Relaxed structures: TiCu3

In TiCu3, a fraction x of the Ti atoms was replaced by Al. Every composition used one cell of 16 atoms with 4 of these sites, and the atoms and the lattice relaxed.

TiCu3 (Pmmn), relaxed in PBEsol (Quantum ESPRESSO):
{"group": "Pmmn", "origin": 2, "cell": {"a": 4.247, "b": 5.347, "c": 4.363}, "sites": [["Cu", "2b", 0.25, 0.75, 0.181], ["Cu", "4e", 0.25, 0.5035, 0.6674], ["Ti", "2a", 0.25, 0.25, 0.1609]]}

Ti3AlCu12 (Fmm2), relaxed in PBEsol (Quantum ESPRESSO):
{"group": "Fmm2", "cell": {"a": 8.521, "b": 10.38, "c": 8.877}, "sites": [["Al", "4a", 0, 0, 0.9245], ["Cu", "8c", 0, 0.1245, 0.6694], ["Cu", "8c", 0, 0.1263, 0.1695], ["Cu", "8c", 0, 0.249, 0.9126], ["Cu", "8d", 0.2485, 0, 0.0857], ["Cu", "16e", 0.2484, 0.1229, 0.8303], ["Ti", "4a", 0, 0, 0.4232], ["Ti", "8b", 0.25, 0.25, 0.0783]]}

TiAlCu6 (Pmm2), relaxed in r2SCAN (VASP):
{"group": "Pmm2", "cell": {"a": 4.275, "b": 5.108, "c": 4.524}, "sites": [["Al", "1d", 0.5, 0.5, 0.1442], ["Cu", "1b", 0, 0.5, 0.8376], ["Cu", "1c", 0.5, 0, 0.1736], ["Cu", "2g", 0, 0.2566, 0.3442], ["Cu", "2h", 0.5, 0.2514, 0.6539], ["Ti", "1a", 0, 0, 0.8484]]}

TiAl3Cu12 (Fmm2), relaxed in PBEsol (Quantum ESPRESSO):
{"group": "Fmm2", "cell": {"a": 8.392, "b": 10.186, "c": 8.999}, "sites": [["Al", "4a", 0, 0, 0.0813], ["Al", "8b", 0.25, 0.25, 0.4229], ["Cu", "8c", 0, 0.1254, 0.3314], ["Cu", "8c", 0, 0.1288, 0.8274], ["Cu", "8c", 0, 0.2493, 0.0822], ["Cu", "8d", 0.2424, 0, 0.9156], ["Cu", "16e", 0.2463, 0.1251, 0.1705], ["Ti", "4a", 0, 0, 0.5774]]}
